Relaxed structures: GeSiCSn

In GeSiCSn, every Ge atom was replaced by V or Pb. Each began in the structure of GeSiCSn, and the atoms and the lattice relaxed within its symmetry.

GeSiCSn (Pmm2), unstable to distortion according to a learned potential, relaxed in PBE (GPAW):
{"group": "Pmm2", "cell": {"a": 3.271, "b": 4.008, "c": 5.635}, "sites": [["C", "1c", 0.5, 0, 0.2257], ["Ge", "1b", 0, 0.5, 0.8063], ["Si", "1a", 0, 0, 0.0482], ["Sn", "1d", 0.5, 0.5, 0.4198]]}

PbSiCSn (Pmm2), relaxed in PBE (GPAW):
{"group": "Pmm2", "cell": {"a": 3.127, "b": 3.464, "c": 8.74}, "sites": [["C", "1c", 0.5, 0, 0.2053], ["Pb", "1b", 0, 0.5, 0.8266], ["Si", "1a", 0, 0, 0.0935], ["Sn", "1d", 0.5, 0.5, 0.3746]]}

PbSiCSn (Pmm2), held on the lattice of GeSiCSn, relaxed in PBE (GPAW):
{"group": "Pmm2", "cell": {"a": 3.271, "b": 4.006, "c": 5.636}, "sites": [["C", "1c", 0.5, 0, 0.2367], ["Pb", "1b", 0, 0.5, 0.8008], ["Si", "1a", 0, 0, 0.0751], ["Sn", "1d", 0.5, 0.5, 0.3874]]}
